Relaxed structures: Ge3Si11

A uniaxial stress strained Ge3Si11 along [1-100]. Positive strain is tensile. Indices refer to the conventional cell of the ordered crystal (R3m). On the cubic axes of the simpler crystal in which Si and Ge aren't told apart, [1-100] is of the type <211>. The atoms and the rest of the lattice relaxed, so that the only stress is the imposed one.

Ge3Si11 (R3m), relaxed in HSE06:
{"group": "R3m", "cell": {"a": 3.88, "c": 66.515}, "sites": [["Ge", "3a", 0, 0, 0.1787], ["Ge", "3a", 0, 0, 0.3212], ["Ge", "3a", 0, 0, 0.75], ["Si", "3a", 0, 0, 0.0356], ["Si", "3a", 0, 0, 0.071], ["Si", "3a", 0, 0, 0.2149], ["Si", "3a", 0, 0, 0.3574], ["Si", "3a", 0, 0, 0.4644], ["Si", "3a", 0, 0, 0.4997], ["Si", "3a", 0, 0, 0.6069], ["Si", "3a", 0, 0, 0.6422], ["Si", "3a", 0, 0, 0.7862], ["Si", "3a", 0, 0, 0.8931], ["Si", "3a", 0, 0, 0.9286]]}

Ge3Si11 (R3m), +0.8% uniaxial strain along [1-100], relaxed in HSE06:
{"group": "Cm", "cell": {"a": 6.774, "b": 3.872, "c": 22.255, "beta": 95.7}, "sites": [["Ge", "2a", 0.1784, 0.5, 0.0364], ["Ge", "2a", 0.2496, 0, 0.7501], ["Ge", "2a", 0.3209, 0.5, 0.4638], ["Si", "2a", 0.0006, 0.5, 0.5007], ["Si", "2a", 0.0353, 0.5, 0.6069], ["Si", "2a", 0.0717, 0, 0.2141], ["Si", "2a", 0.1066, 0, 0.3206], ["Si", "2a", 0.1429, 0.5, 0.9277], ["Si", "2a", 0.2142, 0, 0.6414], ["Si", "2a", 0.2854, 0.5, 0.3552], ["Si", "2a", 0.3581, 0, 0.0732], ["Si", "2a", 0.3929, 0, 0.1795], ["Si", "2a", 0.4293, 0.5, 0.787], ["Si", "2a", 0.4641, 0.5, 0.8932]]}

Ge3Si11 (R3m), +0.8% uniaxial strain along [1-100], relaxed in PBEsol:
{"group": "Cm", "cell": {"a": 6.766, "b": 3.867, "c": 22.203, "beta": 95.7}, "sites": [["Ge", "2a", 0.1784, 0.5, 0.0364], ["Ge", "2a", 0.2496, 0, 0.7501], ["Ge", "2a", 0.3208, 0.5, 0.4639], ["Si", "2a", 0.0006, 0.5, 0.5007], ["Si", "2a", 0.0353, 0.5, 0.607], ["Si", "2a", 0.0717, 0, 0.2141], ["Si", "2a", 0.1066, 0, 0.3207], ["Si", "2a", 0.143, 0.5, 0.9277], ["Si", "2a", 0.2142, 0, 0.6414], ["Si", "2a", 0.2854, 0.5, 0.3552], ["Si", "2a", 0.3581, 0, 0.0732], ["Si", "2a", 0.3928, 0, 0.1795], ["Si", "2a", 0.4293, 0.5, 0.787], ["Si", "2a", 0.4641, 0.5, 0.8933]]}

Ge3Si11 (R3m), +0.8% uniaxial strain along [1-100], relaxed in r2SCAN:
{"group": "Cm", "cell": {"a": 6.776, "b": 3.873, "c": 22.244, "beta": 95.71}, "sites": [["Ge", "2a", 0.1784, 0.5, 0.0364], ["Ge", "2a", 0.2496, 0, 0.7501], ["Ge", "2a", 0.3209, 0.5, 0.4639], ["Si", "2a", 0.0005, 0.5, 0.5007], ["Si", "2a", 0.0354, 0.5, 0.607], ["Si", "2a", 0.0717, 0, 0.2141], ["Si", "2a", 0.1066, 0, 0.3207], ["Si", "2a", 0.1429, 0.5, 0.9277], ["Si", "2a", 0.2142, 0, 0.6415], ["Si", "2a", 0.2854, 0.5, 0.3553], ["Si", "2a", 0.358, 0, 0.0731], ["Si", "2a", 0.3928, 0, 0.1794], ["Si", "2a", 0.4293, 0.5, 0.7869], ["Si", "2a", 0.4641, 0.5, 0.8932]]}

Ge3Si11 (R3m), +1.6% uniaxial strain along [1-100], relaxed in HSE06:
{"group": "Cm", "cell": {"a": 6.827, "b": 3.865, "c": 22.225, "beta": 95.64}, "sites": [["Ge", "2a", 0.1781, 0.5, 0.0365], ["Ge", "2a", 0.2493, 0, 0.7502], ["Ge", "2a", 0.3205, 0.5, 0.4639], ["Si", "2a", 0.0008, 0.5, 0.5006], ["Si", "2a", 0.0351, 0.5, 0.607], ["Si", "2a", 0.0721, 0, 0.214], ["Si", "2a", 0.1063, 0, 0.3207], ["Si", "2a", 0.1432, 0.5, 0.9276], ["Si", "2a", 0.2145, 0, 0.6414], ["Si", "2a", 0.2857, 0.5, 0.3551], ["Si", "2a", 0.3584, 0, 0.0732], ["Si", "2a", 0.3926, 0, 0.1795], ["Si", "2a", 0.4296, 0.5, 0.7869], ["Si", "2a", 0.4639, 0.5, 0.8933]]}

Ge3Si11 (R3m), +1.6% uniaxial strain along [1-100], relaxed in PBEsol:
{"group": "Cm", "cell": {"a": 6.82, "b": 3.86, "c": 22.171, "beta": 95.63}, "sites": [["Ge", "2a", 0.178, 0.5, 0.0365], ["Ge", "2a", 0.2492, 0, 0.7502], ["Ge", "2a", 0.3205, 0.5, 0.4639], ["Si", "2a", 0.0008, 0.5, 0.5006], ["Si", "2a", 0.0351, 0.5, 0.6071], ["Si", "2a", 0.0721, 0, 0.214], ["Si", "2a", 0.1063, 0, 0.3208], ["Si", "2a", 0.1433, 0.5, 0.9276], ["Si", "2a", 0.2145, 0, 0.6413], ["Si", "2a", 0.2857, 0.5, 0.3551], ["Si", "2a", 0.3584, 0, 0.0731], ["Si", "2a", 0.3926, 0, 0.1796], ["Si", "2a", 0.4296, 0.5, 0.7869], ["Si", "2a", 0.4639, 0.5, 0.8933]]}

Ge3Si11 (R3m), +1.6% uniaxial strain along [1-100], relaxed in r2SCAN:
{"group": "Cm", "cell": {"a": 6.829, "b": 3.866, "c": 22.215, "beta": 95.65}, "sites": [["Ge", "2a", 0.1781, 0.5, 0.0365], ["Ge", "2a", 0.2493, 0, 0.7502], ["Ge", "2a", 0.3205, 0.5, 0.464], ["Si", "2a", 0.0008, 0.5, 0.5006], ["Si", "2a", 0.0351, 0.5, 0.607], ["Si", "2a", 0.072, 0, 0.214], ["Si", "2a", 0.1064, 0, 0.3208], ["Si", "2a", 0.1432, 0.5, 0.9277], ["Si", "2a", 0.2145, 0, 0.6414], ["Si", "2a", 0.2857, 0.5, 0.3552], ["Si", "2a", 0.3583, 0, 0.073], ["Si", "2a", 0.3926, 0, 0.1794], ["Si", "2a", 0.4295, 0.5, 0.7868], ["Si", "2a", 0.4639, 0.5, 0.8933]]}

Ge3Si11 (R3m), +2.4% uniaxial strain along [1-100], relaxed in HSE06:
{"group": "Cm", "cell": {"a": 6.881, "b": 3.859, "c": 22.195, "beta": 95.59}, "sites": [["Ge", "2a", 0.1778, 0.5, 0.0366], ["Ge", "2a", 0.249, 0, 0.7503], ["Ge", "2a", 0.3202, 0.5, 0.464], ["Si", "2a", 0.0011, 0.5, 0.5005], ["Si", "2a", 0.0349, 0.5, 0.6071], ["Si", "2a", 0.0723, 0, 0.214], ["Si", "2a", 0.1061, 0, 0.3208], ["Si", "2a", 0.1435, 0.5, 0.9276], ["Si", "2a", 0.2147, 0, 0.6413], ["Si", "2a", 0.286, 0.5, 0.355], ["Si", "2a", 0.3587, 0, 0.0731], ["Si", "2a", 0.3924, 0, 0.1796], ["Si", "2a", 0.4299, 0.5, 0.7868], ["Si", "2a", 0.4636, 0.5, 0.8934]]}

Ge3Si11 (R3m), +2.4% uniaxial strain along [1-100], relaxed in PBEsol:
{"group": "Cm", "cell": {"a": 6.873, "b": 3.852, "c": 22.138, "beta": 95.57}, "sites": [["Ge", "2a", 0.1777, 0.5, 0.0366], ["Ge", "2a", 0.2489, 0, 0.7503], ["Ge", "2a", 0.3201, 0.5, 0.464], ["Si", "2a", 0.0011, 0.5, 0.5005], ["Si", "2a", 0.0348, 0.5, 0.6071], ["Si", "2a", 0.0724, 0, 0.2139], ["Si", "2a", 0.1061, 0, 0.3208], ["Si", "2a", 0.1436, 0.5, 0.9275], ["Si", "2a", 0.2148, 0, 0.6412], ["Si", "2a", 0.286, 0.5, 0.355], ["Si", "2a", 0.3587, 0, 0.0731], ["Si", "2a", 0.3923, 0, 0.1796], ["Si", "2a", 0.4299, 0.5, 0.7868], ["Si", "2a", 0.4636, 0.5, 0.8934]]}

Ge3Si11 (R3m), +2.4% uniaxial strain along [1-100], relaxed in r2SCAN:
{"group": "Cm", "cell": {"a": 6.883, "b": 3.86, "c": 22.186, "beta": 95.59}, "sites": [["Ge", "2a", 0.1778, 0.5, 0.0365], ["Ge", "2a", 0.249, 0, 0.7503], ["Ge", "2a", 0.3202, 0.5, 0.4641], ["Si", "2a", 0.001, 0.5, 0.5005], ["Si", "2a", 0.0349, 0.5, 0.6071], ["Si", "2a", 0.0723, 0, 0.214], ["Si", "2a", 0.1061, 0, 0.3209], ["Si", "2a", 0.1435, 0.5, 0.9276], ["Si", "2a", 0.2148, 0, 0.6413], ["Si", "2a", 0.286, 0.5, 0.3551], ["Si", "2a", 0.3586, 0, 0.073], ["Si", "2a", 0.3924, 0, 0.1795], ["Si", "2a", 0.4298, 0.5, 0.7868], ["Si", "2a", 0.4637, 0.5, 0.8933]]}

Ge3Si11 (R3m), +2.4% uniaxial strain along [1-100], other dimensions held, relaxed in HSE06:
{"group": "Cm", "cell": {"a": 6.881, "b": 3.88, "c": 22.29, "beta": 95.91}, "sites": [["Ge", "2a", 0.1778, 0.5, 0.0366], ["Ge", "2a", 0.249, 0, 0.7503], ["Ge", "2a", 0.3202, 0.5, 0.464], ["Si", "2a", 0.001, 0.5, 0.5006], ["Si", "2a", 0.0349, 0.5, 0.607], ["Si", "2a", 0.0723, 0, 0.214], ["Si", "2a", 0.1062, 0, 0.3207], ["Si", "2a", 0.1435, 0.5, 0.9276], ["Si", "2a", 0.2147, 0, 0.6413], ["Si", "2a", 0.2859, 0.5, 0.355], ["Si", "2a", 0.3585, 0, 0.0731], ["Si", "2a", 0.3924, 0, 0.1796], ["Si", "2a", 0.4298, 0.5, 0.7869], ["Si", "2a", 0.4637, 0.5, 0.8933]]}

Ge3Si11 (R3m), +2.4% uniaxial strain along [1-100], other dimensions held, relaxed in PBEsol:
{"group": "Cm", "cell": {"a": 6.873, "b": 3.875, "c": 22.24, "beta": 95.91}, "sites": [["Ge", "2a", 0.1777, 0.5, 0.0366], ["Ge", "2a", 0.2489, 0, 0.7503], ["Ge", "2a", 0.3202, 0.5, 0.464], ["Si", "2a", 0.001, 0.5, 0.5006], ["Si", "2a", 0.0349, 0.5, 0.6071], ["Si", "2a", 0.0723, 0, 0.2139], ["Si", "2a", 0.1062, 0, 0.3208], ["Si", "2a", 0.1435, 0.5, 0.9275], ["Si", "2a", 0.2148, 0, 0.6413], ["Si", "2a", 0.286, 0.5, 0.355], ["Si", "2a", 0.3585, 0, 0.0731], ["Si", "2a", 0.3924, 0, 0.1796], ["Si", "2a", 0.4298, 0.5, 0.7868], ["Si", "2a", 0.4637, 0.5, 0.8934]]}

Ge3Si11 (R3m), +2.4% uniaxial strain along [1-100], other dimensions held, relaxed in r2SCAN:
{"group": "Cm", "cell": {"a": 6.883, "b": 3.881, "c": 22.278, "beta": 95.91}, "sites": [["Ge", "2a", 0.1778, 0.5, 0.0365], ["Ge", "2a", 0.249, 0, 0.7503], ["Ge", "2a", 0.3203, 0.5, 0.4641], ["Si", "2a", 0.0009, 0.5, 0.5005], ["Si", "2a", 0.035, 0.5, 0.6071], ["Si", "2a", 0.0723, 0, 0.214], ["Si", "2a", 0.1062, 0, 0.3208], ["Si", "2a", 0.1435, 0.5, 0.9276], ["Si", "2a", 0.2147, 0, 0.6414], ["Si", "2a", 0.286, 0.5, 0.3551], ["Si", "2a", 0.3585, 0, 0.073], ["Si", "2a", 0.3925, 0, 0.1795], ["Si", "2a", 0.4297, 0.5, 0.7868], ["Si", "2a", 0.4637, 0.5, 0.8933]]}
